Crystal record: Mg5SnO6 (Cm)

Mg5SnO6 was modelled from Mg5ZnO6 (Cm; itself made from MgO by substitution) by replacing Zn by Sn.

Method
The geometry is from PBEsol (our DFT code, 420 eV cutoff) under symmetry constraints. Single-point runs followed with the hybrid HSE06@PBE (GPAW). Values from the machine-learned potential SevenNet-0 follow a separate relaxation.

Computing times, on virtual CPUs of a shared Intel Xeon (Granite Rapids) server
Method | k-points | One run
PBEsol (our DFT code) | 8×8×4 | 2.9 min on 1 CPU
r2SCAN+D3(BJ)-ATM (our DFT code) | 8×8×4 | 2 min on 1 CPU
HSE06@PBE (GPAW) | 5×5×2 | not given
SevenNet-0 | n/a | under 1 s on 1 CPU
One run is the wall time to compute the 12-atom cell from scratch, at fixed geometry with those k-points, plus any analysis of its bands, orbitals and charges, which differs between methods.

An atom moved by 0.9 Å as the cell relaxed, so its bonds may not be those that it was built with.

Structure
{"space_group": "Cm (No. 8)", "abc_angstrom": [11.224, 3.538, 7.964], "angles": [90, 96.6, 90], "sites": [["O", "2a", 0.7996, 0, 0.1067], ["O", "2a", 0.1608, 0, 0.8386], ["O", "2a", 0.196, 0, 0.3927], ["O", "2a", 0.5356, 0, 0.1698], ["O", "2a", 0.4509, 0, 0.8356], ["O", "2a", 0.8296, 0, 0.5956], ["Mg", "2a", 0.6332, 0, 0.959], ["Mg", "2a", 0.3586, 0, 0.0308], ["Mg", "2a", 0.7627, 0, 0.3508], ["Mg", "2a", 0.2741, 0, 0.656], ["Mg", "2a", 0.981, 0, 0.7422], ["Sn", "2a", 0.0181, 0, 0.3221]]}

Properties
Property | Method and value
Band gap (eV) | PBEsol gives 1.80, HSE06@PBE gives 2.71
Formation energy (eV/atom) | PBEsol gives −2.325, SevenNet-0 gives −2.313
Volume per atom (Å³) | PBEsol gives 13.09, SevenNet-0 gives 13.44
Bulk modulus (GPa) | SevenNet-0 gives 74

In PBEsol the gap is indirect; the valence edge is mainly O p and Sn s.

Stability
At 0 K, SevenNet-0 finds no imaginary vibration in a supercell of 48 atoms.